Relaxed structures: PbSi3Ge4

In PbSi3Ge4, one Pb atom in 4 was replaced by Fe, In or Bi. All runs used one cell of 32 atoms, in which the atoms and the lattice relaxed.

Fe substituting for Pb in PbSi3Ge4 (Amm2), 1 in 4, spin-polarized, relaxed in PBE (GPAW):
{"group": "Imm2", "cell": {"a": 8.17, "b": 15.942, "c": 11.636}, "sites": [["Fe", "2a", 0, 0, 0.9905], ["Ge", "4c", 0.2358, 0, 0.3696], ["Ge", "4c", 0.246, 0, 0.8786], ["Ge", "4d", 0, 0.1013, 0.136], ["Ge", "4d", 0, 0.1256, 0.6246], ["Ge", "4d", 0, 0.3705, 0.145], ["Ge", "4d", 0, 0.3764, 0.6236], ["Ge", "8e", 0.2328, 0.2496, 0.3662], ["Pb", "2b", 0, 0.5, 0.0014], ["Pb", "4d", 0, 0.2399, 0.9986], ["Si", "2a", 0, 0, 0.4992], ["Si", "2b", 0, 0.5, 0.496], ["Si", "4d", 0, 0.2504, 0.4982], ["Si", "8e", 0.2484, 0.1231, 0.752], ["Si", "8e", 0.2489, 0.1235, 0.2479]]}

In substituting for Pb in PbSi3Ge4 (Amm2), 1 in 4, relaxed in PBE (GPAW):
{"group": "Imm2", "cell": {"a": 8.243, "b": 16.145, "c": 11.676}, "sites": [["Ge", "4c", 0.2347, 0, 0.369], ["Ge", "4c", 0.2386, 0.5, 0.3711], ["Ge", "4d", 0, 0.1177, 0.1435], ["Ge", "4d", 0, 0.1251, 0.6247], ["Ge", "4d", 0, 0.3726, 0.1429], ["Ge", "4d", 0, 0.3758, 0.6239], ["Ge", "8e", 0.2338, 0.2506, 0.3682], ["In", "2a", 0, 0, 0.9913], ["Pb", "2b", 0, 0.5, 0.9989], ["Pb", "4d", 0, 0.2455, 0.998], ["Si", "2a", 0, 0, 0.4988], ["Si", "2b", 0, 0.5, 0.4958], ["Si", "4d", 0, 0.2502, 0.4988], ["Si", "8e", 0.2487, 0.3761, 0.2499], ["Si", "8e", 0.2495, 0.1251, 0.2499]]}

Bi substituting for Pb in PbSi3Ge4 (Amm2), 1 in 4, relaxed in PBE (GPAW):
{"group": "Imm2", "cell": {"a": 8.277, "b": 16.391, "c": 11.658}, "sites": [["Bi", "2a", 0, 0, 0.0003], ["Ge", "4c", 0.2279, 0.5, 0.3658], ["Ge", "4c", 0.2328, 0, 0.368], ["Ge", "4d", 0, 0.1249, 0.6239], ["Ge", "4d", 0, 0.1292, 0.1433], ["Ge", "4d", 0, 0.3743, 0.6242], ["Ge", "4d", 0, 0.3762, 0.1442], ["Ge", "8e", 0.2317, 0.2493, 0.3675], ["Pb", "2b", 0, 0.5, 0.9979], ["Pb", "4d", 0, 0.2528, 0.9964], ["Si", "2a", 0, 0, 0.4988], ["Si", "2b", 0, 0.5, 0.5015], ["Si", "4d", 0, 0.2497, 0.4988], ["Si", "8e", 0.2497, 0.1243, 0.2502], ["Si", "8e", 0.25, 0.374, 0.2504]]}
